Relaxed structures from a DFT study of Mg on Mo's site in MoSe2 (P63/mmc)

They can include metastable forms and reference structures, such as a clean host or a free molecule. Learned potentials proposed many of the starting structures, and made any amorphous part.

A periodic cell (MgMo17Se36, charge -2), relaxed in r2SCAN+rVV10:
54
Lattice="9.916 0 0 4.958 8.5875 0 0 0 13.0926" pbc="T T T"
Se 1.732 0.885 1.591
Se 8.174 0.897 1.589
Se 4.946 0.955 1.604
Se 3.312 3.826 1.624
Se 6.631 3.821 1.625
Se 9.903 3.91 1.596
Se 4.967 6.721 1.633
Se 8.3 6.69 1.568
Se 11.549 6.67 1.582
Mo 3.346 1.913 3.268
Mo 6.54 1.903 3.27
Mg 9.91 1.905 3.275
Mo 4.971 4.79 3.269
Mo 11.582 4.823 3.269
Mo 8.264 4.865 3.268
Mo 6.715 7.58 3.266
Mo 9.912 7.62 3.268
Mo 13.145 7.569 3.267
Se 1.732 0.885 4.943
Se 4.945 0.952 4.934
Se 3.311 3.827 4.913
Se 6.633 3.82 4.912
Se 9.902 3.911 4.943
Se 4.969 6.721 4.903
Se 8.173 0.894 4.95
Se 8.299 6.69 4.967
Se 11.55 6.669 4.954
Se 3.304 1.909 8.154
Se 6.611 1.906 8.153
Se 9.915 1.908 8.155
Se 4.957 4.772 8.156
Se 8.264 4.77 8.154
Se 11.566 4.769 8.152
Se 6.609 7.634 8.155
Se 9.916 7.636 8.158
Se 13.219 7.635 8.153
Mo 1.659 0.957 9.817
Mo 4.962 0.962 9.818
Mo 8.265 0.957 9.817
Mo 3.307 3.819 9.817
Mo 6.615 3.818 9.817
Mo 9.92 3.823 9.817
Mo 4.961 6.685 9.817
Mo 8.265 6.682 9.817
Mo 11.576 6.681 9.817
Se 3.303 1.907 11.482
Se 6.612 1.905 11.482
Se 9.915 1.907 11.478
Se 4.958 4.77 11.478
Se 8.262 4.769 11.479
Se 11.568 4.769 11.48
Se 6.611 7.635 11.48
Se 9.918 7.632 11.477
Se 13.22 7.635 11.482

A periodic cell (MgMo17Se36, charge -2, atomic moments summing to 1.7 μB), relaxed in r2SCAN+rVV10:
54
Lattice="9.916 0 0 4.958 8.5875 0 0 0 13.0926" pbc="T T T"
Se 1.742 0.891 1.583
Se 4.974 0.94 1.569
Se 8.215 0.928 1.598
Se 3.265 3.795 1.647
Se 6.62 3.816 1.628
Se 9.907 3.936 1.581
Se 4.96 6.685 1.628
Se 8.284 6.696 1.575
Se 11.562 6.71 1.573
Mo 3.388 1.838 3.27
Mo 6.54 1.884 3.268
Mg 9.948 1.934 3.271
Mo 4.946 4.762 3.269
Mo 8.236 4.862 3.269
Mo 11.548 4.879 3.268
Mo 6.67 7.563 3.269
Mo 9.923 7.642 3.269
Mo 13.171 7.583 3.271
Se 8.215 0.924 4.943
Se 3.264 3.796 4.892
Se 6.62 3.816 4.908
Se 4.96 6.684 4.913
Se 1.745 0.89 4.956
Se 4.978 0.938 4.969
Se 9.906 3.935 4.959
Se 8.285 6.695 4.963
Se 11.561 6.706 4.965
Se 3.304 1.907 8.154
Se 6.611 1.906 8.154
Se 9.915 1.909 8.155
Se 4.955 4.77 8.155
Se 8.262 4.769 8.154
Se 11.566 4.769 8.152
Se 6.608 7.633 8.154
Se 9.915 7.636 8.158
Se 13.22 7.636 8.151
Mo 1.658 0.956 9.816
Mo 4.962 0.961 9.818
Mo 8.267 0.957 9.816
Mo 3.307 3.819 9.816
Mo 6.613 3.818 9.816
Mo 9.919 3.823 9.817
Mo 4.96 6.683 9.816
Mo 8.264 6.681 9.816
Mo 11.575 6.681 9.815
Se 3.302 1.906 11.481
Se 6.613 1.905 11.481
Se 9.916 1.907 11.478
Se 4.956 4.768 11.478
Se 8.261 4.768 11.478
Se 11.568 4.77 11.479
Se 6.608 7.633 11.479
Se 9.917 7.631 11.475
Se 13.22 7.635 11.479

A periodic cell (MgMo17Se36), relaxed in r2SCAN+rVV10:
54
Lattice="9.916 0 0 4.958 8.5875 0 0 0 13.0926" pbc="T T T"
Se 8.295 6.701 1.545
Se 1.77 0.866 1.586
Se 8.254 0.945 1.603
Se 4.995 0.952 1.6
Se 3.253 3.788 1.648
Se 6.62 3.822 1.622
Se 9.901 3.972 1.589
Se 4.966 6.676 1.619
Se 11.584 6.719 1.598
Mo 3.369 1.824 3.274
Mo 6.586 1.906 3.273
Mg 9.978 1.947 3.271
Mo 4.949 4.761 3.273
Mo 8.207 4.901 3.275
Mo 11.528 4.873 3.273
Mo 6.687 7.517 3.271
Mo 9.927 7.643 3.273
Mo 13.214 7.605 3.274
Se 8.257 0.944 4.943
Se 4.997 0.951 4.948
Se 3.253 3.788 4.899
Se 6.62 3.821 4.925
Se 4.967 6.676 4.927
Se 11.583 6.716 4.949
Se 1.768 0.867 4.956
Se 9.901 3.971 4.959
Se 8.294 6.702 5.002
Se 3.318 1.913 8.16
Se 6.623 1.915 8.16
Se 9.93 1.916 8.159
Se 4.965 4.775 8.161
Se 8.272 4.777 8.162
Se 11.581 4.779 8.159
Se 6.62 7.639 8.165
Se 9.93 7.643 8.163
Se 13.234 7.642 8.16
Mo 1.669 0.964 9.82
Mo 4.974 0.967 9.818
Mo 8.28 0.966 9.818
Mo 3.318 3.825 9.818
Mo 6.623 3.826 9.819
Mo 9.931 3.829 9.817
Mo 4.971 6.687 9.818
Mo 8.277 6.689 9.818
Mo 11.587 6.689 9.818
Se 3.318 1.914 11.478
Se 6.624 1.915 11.477
Se 9.929 1.917 11.477
Se 4.966 4.774 11.476
Se 8.273 4.777 11.472
Se 11.58 4.779 11.476
Se 6.62 7.638 11.475
Se 9.931 7.641 11.473
Se 13.233 7.641 11.476

A periodic cell (MgMo17Se36, atomic moments summing to 1.7 μB), relaxed in r2SCAN+rVV10:
54
Lattice="9.916 0 0 4.958 8.5875 0 0 0 13.0926" pbc="T T T"
Se 1.732 0.89 1.582
Se 8.205 0.914 1.576
Se 4.967 0.952 1.608
Se 3.289 3.811 1.628
Se 6.625 3.813 1.624
Se 9.902 3.925 1.589
Se 4.96 6.692 1.621
Se 8.28 6.693 1.578
Se 11.564 6.692 1.595
Mo 3.339 1.874 3.268
Mo 6.571 1.893 3.273
Mg 9.92 1.91 3.271
Mo 4.957 4.771 3.27
Mo 8.265 4.849 3.271
Mo 11.55 4.83 3.27
Mo 6.676 7.589 3.269
Mo 9.92 7.636 3.269
Mo 13.179 7.598 3.267
Se 4.963 0.951 4.932
Se 3.288 3.81 4.91
Se 6.624 3.814 4.918
Se 4.959 6.694 4.915
Se 11.566 6.694 4.943
Se 1.73 0.888 4.955
Se 8.203 0.915 4.964
Se 9.905 3.927 4.953
Se 8.281 6.692 4.961
Se 3.305 1.907 8.159
Se 6.61 1.907 8.158
Se 9.916 1.907 8.158
Se 4.956 4.77 8.159
Se 8.263 4.771 8.158
Se 11.568 4.771 8.157
Se 6.61 7.633 8.161
Se 9.916 7.635 8.16
Se 13.222 7.633 8.159
Mo 1.657 0.957 9.817
Mo 4.961 0.96 9.816
Mo 8.266 0.957 9.816
Mo 3.308 3.819 9.816
Mo 6.614 3.819 9.815
Mo 9.919 3.821 9.815
Mo 4.961 6.682 9.817
Mo 8.265 6.682 9.816
Mo 11.574 6.682 9.816
Se 3.305 1.908 11.475
Se 6.611 1.908 11.474
Se 9.915 1.909 11.474
Se 4.957 4.769 11.473
Se 8.262 4.771 11.471
Se 11.568 4.771 11.473
Se 6.61 7.633 11.474
Se 9.917 7.634 11.472
Se 13.22 7.633 11.474

A periodic cell (MgMo17Se36, charge +2), relaxed in r2SCAN+rVV10:
54
Lattice="9.916 0 0 4.958 8.5875 0 0 0 13.0926" pbc="T T T"
Se 1.752 0.87 1.571
Se 8.237 0.921 1.581
Se 4.992 0.955 1.611
Se 3.27 3.794 1.633
Se 6.619 3.808 1.629
Se 9.883 3.94 1.583
Se 4.968 6.672 1.608
Se 8.284 6.692 1.554
Se 11.563 6.686 1.597
Mo 13.196 7.611 3.242
Mo 3.334 1.848 3.262
Mo 6.584 1.893 3.301
Mg 9.948 1.935 3.274
Mo 4.949 4.761 3.27
Mo 11.533 4.833 3.276
Mo 8.224 4.878 3.276
Mo 6.677 7.545 3.266
Mo 9.918 7.639 3.27
Se 4.954 0.952 4.939
Se 3.264 3.801 4.905
Se 6.616 3.828 4.934
Se 4.953 6.683 4.914
Se 11.582 6.713 4.934
Se 1.73 0.869 4.959
Se 8.224 0.94 4.962
Se 9.896 3.962 4.971
Se 8.28 6.7 4.986
Se 3.307 1.905 8.164
Se 6.611 1.901 8.162
Se 9.916 1.905 8.162
Se 4.954 4.769 8.165
Se 8.263 4.77 8.162
Se 11.566 4.769 8.16
Se 6.607 7.629 8.166
Se 9.914 7.634 8.166
Se 13.223 7.633 8.162
Mo 1.657 0.958 9.817
Mo 4.964 0.959 9.818
Mo 8.266 0.957 9.815
Mo 3.306 3.818 9.815
Mo 6.616 3.819 9.81
Mo 9.921 3.822 9.813
Mo 4.961 6.684 9.82
Mo 8.263 6.681 9.815
Mo 11.575 6.685 9.814
Se 3.302 1.906 11.471
Se 6.613 1.91 11.468
Se 9.914 1.91 11.468
Se 4.955 4.768 11.465
Se 8.258 4.77 11.464
Se 11.568 4.773 11.466
Se 6.61 7.634 11.468
Se 9.915 7.631 11.464
Se 13.216 7.637 11.469

A periodic cell (MgMo17Se36, charge -1, atomic moments summing to 0.9 μB), relaxed in r2SCAN+rVV10:
54
Lattice="9.916 0 0 4.958 8.5875 0 0 0 13.0926" pbc="T T T"
Se 1.741 0.88 1.591
Se 4.963 0.948 1.595
Se 8.207 0.92 1.599
Se 3.281 3.805 1.636
Se 6.626 3.813 1.626
Se 9.897 3.935 1.595
Se 4.961 6.696 1.626
Se 8.289 6.695 1.557
Se 11.56 6.693 1.59
Mo 3.359 1.862 3.269
Mo 6.553 1.891 3.27
Mg 9.938 1.924 3.271
Mo 4.96 4.773 3.27
Mo 11.553 4.849 3.27
Mo 8.236 4.883 3.271
Mo 6.693 7.551 3.268
Mo 9.912 7.633 3.269
Mo 13.174 7.589 3.269
Se 1.741 0.879 4.946
Se 4.964 0.947 4.945
Se 8.207 0.918 4.941
Se 3.281 3.805 4.903
Se 6.625 3.813 4.914
Se 9.897 3.936 4.947
Se 4.961 6.696 4.913
Se 11.561 6.692 4.948
Se 8.289 6.696 4.981
Se 3.305 1.908 8.157
Se 6.611 1.908 8.156
Se 9.916 1.908 8.156
Se 4.956 4.77 8.157
Se 8.261 4.77 8.157
Se 11.568 4.77 8.155
Se 6.608 7.633 8.159
Se 9.917 7.636 8.16
Se 13.221 7.634 8.156
Mo 1.657 0.956 9.817
Mo 4.961 0.961 9.817
Mo 8.266 0.957 9.816
Mo 3.307 3.818 9.816
Mo 6.612 3.819 9.816
Mo 9.919 3.821 9.815
Mo 4.96 6.681 9.816
Mo 8.264 6.681 9.816
Mo 11.574 6.681 9.816
Se 3.304 1.907 11.477
Se 6.611 1.907 11.477
Se 9.916 1.909 11.476
Se 4.956 4.769 11.475
Se 8.262 4.769 11.473
Se 11.569 4.77 11.475
Se 6.609 7.632 11.475
Se 9.918 7.633 11.473
Se 13.221 7.633 11.476

A periodic cell (MgMo17Se36, charge -1, atomic moments summing to 2.6 μB), relaxed in r2SCAN+rVV10:
54
Lattice="9.916 0 0 4.958 8.5875 0 0 0 13.0926" pbc="T T T"
Se 1.731 0.892 1.574
Se 4.968 0.947 1.593
Se 8.21 0.921 1.579
Se 3.285 3.808 1.631
Se 6.623 3.817 1.627
Se 9.902 3.926 1.572
Se 4.962 6.689 1.627
Se 8.281 6.694 1.583
Se 11.564 6.696 1.591
Mo 3.352 1.868 3.269
Mo 6.56 1.884 3.27
Mg 9.933 1.924 3.271
Mo 4.951 4.765 3.27
Mo 8.259 4.844 3.27
Mo 11.556 4.835 3.27
Mo 6.67 7.592 3.269
Mo 9.92 7.637 3.269
Mo 13.173 7.6 3.269
Se 4.967 0.946 4.946
Se 3.285 3.807 4.908
Se 6.623 3.817 4.912
Se 4.962 6.689 4.912
Se 11.565 6.696 4.948
Se 1.732 0.89 4.966
Se 8.208 0.921 4.962
Se 9.903 3.926 4.967
Se 8.282 6.692 4.955
Se 3.304 1.907 8.156
Se 6.611 1.906 8.155
Se 9.916 1.908 8.157
Se 4.956 4.77 8.157
Se 8.262 4.77 8.156
Se 11.567 4.77 8.155
Se 6.608 7.633 8.157
Se 9.915 7.634 8.159
Se 13.221 7.635 8.155
Mo 1.658 0.957 9.816
Mo 4.962 0.96 9.817
Mo 8.267 0.957 9.816
Mo 3.308 3.819 9.816
Mo 6.614 3.819 9.815
Mo 9.92 3.823 9.816
Mo 4.961 6.683 9.817
Mo 8.265 6.682 9.816
Mo 11.575 6.682 9.815
Se 3.303 1.907 11.478
Se 6.612 1.907 11.478
Se 9.915 1.908 11.475
Se 4.957 4.769 11.475
Se 8.261 4.769 11.475
Se 11.567 4.77 11.476
Se 6.609 7.633 11.477
Se 9.916 7.632 11.473
Se 13.219 7.635 11.477

A periodic cell (MgMo17Se36, charge +1, atomic moments summing to 0.9 μB), relaxed in r2SCAN+rVV10:
54
Lattice="9.916 0 0 4.958 8.5875 0 0 0 13.0926" pbc="T T T"
Se 1.762 0.87 1.578
Se 8.247 0.935 1.588
Se 4.993 0.957 1.61
Se 3.27 3.795 1.64
Se 6.628 3.82 1.626
Se 9.897 3.958 1.584
Se 4.972 6.677 1.615
Se 8.294 6.7 1.552
Se 11.58 6.705 1.602
Mo 3.35 1.843 3.273
Mo 6.593 1.899 3.283
Mg 9.965 1.941 3.27
Mo 4.955 4.761 3.274
Mo 11.536 4.847 3.274
Mo 8.229 4.892 3.278
Mo 6.687 7.539 3.268
Mo 9.927 7.643 3.273
Mo 13.21 7.612 3.264
Se 4.983 0.955 4.941
Se 3.267 3.799 4.907
Se 6.627 3.825 4.929
Se 4.969 6.68 4.923
Se 11.586 6.713 4.941
Se 1.751 0.872 4.961
Se 8.246 0.942 4.957
Se 9.901 3.966 4.967
Se 8.291 6.705 4.994
Se 3.319 1.912 8.163
Se 6.623 1.912 8.162
Se 9.93 1.914 8.162
Se 4.967 4.776 8.164
Se 8.274 4.777 8.162
Se 11.58 4.777 8.16
Se 6.621 7.638 8.166
Se 9.928 7.642 8.165
Se 13.235 7.641 8.162
Mo 1.67 0.964 9.82
Mo 4.975 0.967 9.819
Mo 8.28 0.965 9.818
Mo 3.319 3.825 9.818
Mo 6.626 3.826 9.816
Mo 9.932 3.829 9.816
Mo 4.973 6.69 9.82
Mo 8.277 6.689 9.818
Mo 11.586 6.69 9.817
Se 3.316 1.914 11.477
Se 6.625 1.916 11.474
Se 9.928 1.918 11.475
Se 4.967 4.775 11.473
Se 8.273 4.778 11.47
Se 11.58 4.78 11.473
Se 6.622 7.639 11.474
Se 9.93 7.64 11.471
Se 13.231 7.642 11.474

A periodic cell (MgMo17Se36, charge -4), relaxed in r2SCAN+rVV10:
54
Lattice="9.916 0 0 4.958 8.5875 0 0 0 13.0926" pbc="T T T"
Se 1.711 0.91 1.585
Se 4.967 0.941 1.558
Se 8.207 0.922 1.579
Se 3.28 3.8 1.629
Se 6.617 3.814 1.615
Se 9.911 3.905 1.578
Se 4.961 6.683 1.624
Se 8.275 6.692 1.586
Se 11.564 6.7 1.565
Mo 3.386 1.853 3.261
Mo 6.525 1.885 3.256
Mg 9.922 1.912 3.258
Mo 4.953 4.765 3.26
Mo 8.256 4.842 3.256
Mo 11.56 4.864 3.259
Mo 6.663 7.585 3.264
Mo 9.924 7.639 3.261
Mo 13.167 7.568 3.265
Se 1.718 0.908 4.94
Se 8.214 0.92 4.938
Se 3.279 3.803 4.891
Se 6.622 3.814 4.895
Se 9.909 3.891 4.934
Se 4.96 6.678 4.908
Se 8.277 6.687 4.935
Se 4.972 0.94 4.963
Se 11.562 6.695 4.958
Se 3.305 1.907 8.137
Se 6.615 1.903 8.136
Se 9.918 1.911 8.141
Se 4.96 4.772 8.13
Se 8.261 4.769 8.137
Se 11.568 4.769 8.137
Se 6.606 7.627 8.136
Se 9.918 7.635 8.14
Se 13.222 7.638 8.131
Mo 1.661 0.949 9.801
Mo 4.961 0.962 9.804
Mo 8.266 0.956 9.803
Mo 3.312 3.82 9.803
Mo 6.609 3.814 9.803
Mo 9.916 3.828 9.807
Mo 4.956 6.679 9.804
Mo 8.261 6.678 9.804
Mo 11.576 6.679 9.802
Se 3.304 1.907 11.471
Se 6.615 1.904 11.476
Se 9.92 1.908 11.467
Se 4.961 4.77 11.476
Se 8.255 4.769 11.47
Se 11.571 4.771 11.469
Se 6.608 7.632 11.47
Se 9.919 7.633 11.467
Se 13.22 7.638 11.47

A periodic cell (MgMo17Se36, charge -3, atomic moments summing to 0.9 μB), relaxed in r2SCAN+rVV10:
54
Lattice="9.916 0 0 4.958 8.5875 0 0 0 13.0926" pbc="T T T"
Se 1.734 0.903 1.598
Se 4.97 0.947 1.588
Se 8.215 0.918 1.605
Se 3.308 3.815 1.632
Se 6.628 3.819 1.624
Se 9.918 3.894 1.59
Se 4.976 6.711 1.644
Se 8.303 6.681 1.581
Se 11.565 6.677 1.581
Mo 3.383 1.89 3.273
Mo 6.547 1.899 3.27
Mg 9.945 1.924 3.276
Mo 4.971 4.78 3.272
Mo 8.255 4.845 3.27
Mo 11.586 4.836 3.272
Mo 6.72 7.586 3.274
Mo 9.928 7.622 3.272
Mo 13.15 7.58 3.273
Se 8.216 0.915 4.939
Se 3.307 3.817 4.913
Se 6.631 3.818 4.914
Se 4.976 6.709 4.906
Se 1.74 0.9 4.951
Se 4.974 0.945 4.956
Se 9.916 3.891 4.954
Se 8.305 6.678 4.962
Se 11.565 6.675 4.963
Se 4.957 4.773 8.149
Se 11.567 4.77 8.149
Se 13.221 7.636 8.148
Se 3.305 1.909 8.15
Se 6.612 1.907 8.151
Se 9.916 1.91 8.151
Se 8.263 4.77 8.151
Se 6.609 7.632 8.151
Se 9.917 7.637 8.155
Mo 1.658 0.954 9.813
Mo 4.96 0.963 9.817
Mo 8.265 0.956 9.814
Mo 3.307 3.819 9.815
Mo 6.612 3.819 9.814
Mo 9.918 3.824 9.816
Mo 4.959 6.683 9.815
Mo 8.263 6.68 9.814
Mo 11.575 6.679 9.814
Se 3.302 1.907 11.481
Se 6.614 1.907 11.481
Se 9.917 1.908 11.477
Se 4.958 4.771 11.48
Se 8.26 4.769 11.479
Se 11.568 4.77 11.479
Se 6.61 7.635 11.479
Se 9.917 7.632 11.475
Se 13.221 7.636 11.479

A periodic cell (MgMo37Se76, charge +1, atomic moments summing to 0.8 μB), relaxed in r2SCAN+rVV10:
114
Lattice="-11.5687 -8.5875 0 -13.2214 5.725 0 -6.6107 0 -13.0926" pbc="T T T"
Se -16.415 -7.693 -11.502
Se -24.768 -4.771 -11.485
Se -21.464 -4.767 -11.466
Se -14.923 -4.79 -11.451
Se -18.184 -4.621 -11.498
Se -26.382 -1.929 -11.492
Se -23.126 -1.903 -11.481
Se -13.235 -1.922 -11.484
Se -9.952 -1.931 -11.488
Se -19.845 -1.834 -11.487
Se -16.519 -1.833 -11.495
Se -11.606 0.945 -11.486
Se -8.337 0.917 -11.5
Se -24.81 0.952 -11.483
Se -21.499 0.979 -11.485
Se -18.189 0.987 -11.482
Se -14.868 0.963 -11.485
Se -19.833 3.839 -11.471
Se -16.487 3.789 -11.49
Mo -14.796 -6.754 -9.82
Mg -18.165 -6.658 -9.822
Mo -26.415 -3.827 -9.818
Mo -23.125 -3.813 -9.818
Mo -13.241 -3.825 -9.818
Mo -19.851 -3.709 -9.818
Mo -16.554 -3.692 -9.817
Mo -11.591 -0.961 -9.819
Mo -8.323 -0.988 -9.82
Mo -24.775 -0.95 -9.817
Mo -21.497 -0.917 -9.817
Mo -18.179 -0.91 -9.818
Mo -14.865 -0.935 -9.819
Mo -23.159 1.9 -9.819
Mo -19.847 1.931 -9.818
Mo -16.517 1.904 -9.818
Mo -13.229 1.917 -9.819
Mo -9.973 1.879 -9.819
Mo -18.12 4.711 -9.818
Se -21.464 -4.769 -8.171
Se -14.923 -4.792 -8.186
Se -11.59 -4.773 -8.153
Se -23.126 -1.903 -8.154
Se -13.235 -1.922 -8.154
Se -9.951 -1.929 -8.15
Se -11.606 0.944 -8.152
Se -21.499 0.979 -8.151
Se -18.189 0.987 -8.154
Se -14.867 0.962 -8.152
Se -19.834 3.841 -8.167
Se -13.2 3.816 -8.151
Se -16.419 -7.693 -8.139
Se -18.182 -4.621 -8.138
Se -26.384 -1.929 -8.144
Se -19.846 -1.835 -8.149
Se -16.518 -1.832 -8.142
Se -8.338 0.919 -8.141
Se -16.488 3.789 -8.146
Se -18.177 -6.679 -4.936
Se -14.871 -6.68 -4.932
Se -11.568 -6.678 -4.927
Se -23.136 -3.815 -4.931
Se -19.832 -3.815 -4.932
Se -16.524 -3.815 -4.932
Se -13.221 -3.818 -4.93
Se -9.916 -3.816 -4.93
Se -21.485 -0.954 -4.93
Se -18.178 -0.954 -4.93
Se -14.872 -0.954 -4.93
Se -11.568 -0.953 -4.931
Se -8.262 -0.954 -4.932
Se -4.957 -0.956 -4.931
Se -19.831 1.91 -4.929
Se -16.526 1.909 -4.929
Se -13.221 1.91 -4.93
Se -9.916 1.909 -4.933
Se -14.874 4.773 -4.93
Mo -13.221 -7.633 -3.27
Mo -21.485 -4.77 -3.274
Mo -18.178 -4.771 -3.275
Mo -14.873 -4.771 -3.273
Mo -11.568 -4.77 -3.269
Mo -8.263 -4.771 -3.273
Mo -23.136 -1.908 -3.27
Mo -19.831 -1.907 -3.273
Mo -16.525 -1.908 -3.272
Mo -13.221 -1.909 -3.273
Mo -9.914 -1.908 -3.273
Mo -6.61 -1.908 -3.271
Mo -18.178 0.955 -3.273
Mo -14.874 0.954 -3.272
Mo -11.568 0.956 -3.272
Mo -8.262 0.955 -3.276
Mo -4.956 0.954 -3.275
Mo -16.526 3.818 -3.271
Mo -13.22 3.818 -3.273
Se -14.875 -6.68 -1.613
Se -11.567 -6.678 -1.61
Se -23.137 -3.817 -1.613
Se -19.832 -3.816 -1.616
Se -16.525 -3.818 -1.615
Se -13.222 -3.816 -1.613
Se -9.915 -3.815 -1.612
Se -6.612 -3.818 -1.613
Se -21.483 -0.953 -1.612
Se -18.179 -0.954 -1.614
Se -14.873 -0.955 -1.614
Se -11.568 -0.954 -1.615
Se -8.263 -0.952 -1.616
Se -4.957 -0.952 -1.614
Se -16.527 1.908 -1.614
Se -13.221 1.911 -1.615
Se -9.915 1.909 -1.616
Se -6.61 1.909 -1.618
Se -14.874 4.771 -1.612

A periodic cell (MgMo37Se76, charge -3, atomic moments summing to 0.8 μB), relaxed in r2SCAN+rVV10:
114
Lattice="-11.5687 -8.5875 0 -13.2214 5.725 0 -6.6107 0 -13.0926" pbc="T T T"
Se -16.423 -7.666 -11.484
Se -24.747 -4.767 -11.478
Se -21.438 -4.772 -11.458
Se -14.888 -4.772 -11.46
Se -18.166 -4.646 -11.49
Se -26.381 -1.915 -11.487
Se -23.099 -1.899 -11.479
Se -13.238 -1.911 -11.478
Se -9.96 -1.928 -11.493
Se -19.823 -1.836 -11.488
Se -16.515 -1.846 -11.492
Se -24.797 0.949 -11.476
Se -11.604 0.945 -11.489
Se -8.342 0.913 -11.476
Se -21.482 0.994 -11.478
Se -18.173 1.002 -11.477
Se -14.863 0.969 -11.487
Se -16.466 3.808 -11.491
Se -19.822 3.873 -11.453
Mo -14.771 -6.69 -9.817
Mg -18.156 -6.648 -9.817
Mo -26.396 -3.82 -9.818
Mo -23.1 -3.808 -9.819
Mo -13.226 -3.816 -9.818
Mo -19.83 -3.708 -9.819
Mo -16.493 -3.708 -9.818
Mo -24.751 -0.962 -9.818
Mo -11.593 -0.962 -9.818
Mo -8.346 -1 -9.818
Mo -21.47 -0.907 -9.819
Mo -18.166 -0.902 -9.819
Mo -14.873 -0.921 -9.819
Mo -23.159 1.913 -9.818
Mo -19.827 1.948 -9.819
Mo -16.495 1.921 -9.819
Mo -13.225 1.91 -9.819
Mo -9.991 1.883 -9.819
Mo -18.082 4.731 -9.819
Se -16.421 -7.667 -8.152
Se -21.438 -4.771 -8.18
Se -14.887 -4.772 -8.176
Se -11.575 -4.776 -8.16
Se -23.099 -1.899 -8.158
Se -13.238 -1.911 -8.159
Se -19.823 -1.837 -8.151
Se -8.341 0.915 -8.16
Se -21.481 0.994 -8.159
Se -18.173 1.002 -8.161
Se -14.862 0.969 -8.151
Se -13.178 3.821 -8.159
Se -19.821 3.873 -8.185
Se -18.164 -4.646 -8.149
Se -26.38 -1.915 -8.149
Se -9.96 -1.928 -8.144
Se -16.515 -1.846 -8.146
Se -11.604 0.945 -8.148
Se -16.466 3.808 -8.145
Se -18.178 -6.679 -4.943
Se -14.872 -6.68 -4.938
Se -11.568 -6.678 -4.927
Se -23.137 -3.814 -4.932
Se -19.833 -3.816 -4.938
Se -16.525 -3.817 -4.939
Se -13.22 -3.818 -4.932
Se -9.917 -3.818 -4.93
Se -21.486 -0.954 -4.931
Se -18.18 -0.955 -4.935
Se -14.872 -0.955 -4.932
Se -11.568 -0.956 -4.933
Se -8.264 -0.955 -4.94
Se -4.957 -0.953 -4.939
Se -19.833 1.909 -4.934
Se -16.526 1.909 -4.933
Se -13.221 1.911 -4.933
Se -9.915 1.91 -4.94
Se -14.873 4.773 -4.933
Mo -13.223 -7.632 -3.268
Mo -21.485 -4.769 -3.272
Mo -18.178 -4.769 -3.279
Mo -14.873 -4.772 -3.272
Mo -11.568 -4.77 -3.265
Mo -8.263 -4.772 -3.271
Mo -23.135 -1.908 -3.266
Mo -19.833 -1.908 -3.272
Mo -16.526 -1.91 -3.274
Mo -13.22 -1.91 -3.27
Mo -9.914 -1.908 -3.272
Mo -6.61 -1.907 -3.274
Mo -18.179 0.955 -3.273
Mo -14.872 0.955 -3.272
Mo -11.567 0.955 -3.274
Mo -8.262 0.953 -3.28
Mo -4.955 0.955 -3.278
Mo -16.526 3.818 -3.273
Mo -13.22 3.819 -3.272
Se -14.876 -6.679 -1.608
Se -11.569 -6.68 -1.602
Se -23.137 -3.816 -1.605
Se -19.83 -3.817 -1.613
Se -16.527 -3.818 -1.612
Se -13.222 -3.817 -1.605
Se -9.915 -3.816 -1.605
Se -6.61 -3.816 -1.611
Se -21.484 -0.955 -1.604
Se -18.178 -0.954 -1.613
Se -14.875 -0.954 -1.612
Se -11.567 -0.954 -1.61
Se -8.261 -0.952 -1.614
Se -4.958 -0.952 -1.612
Se -16.526 1.909 -1.612
Se -13.22 1.911 -1.61
Se -9.913 1.908 -1.615
Se -6.61 1.91 -1.619
Se -14.874 4.772 -1.607
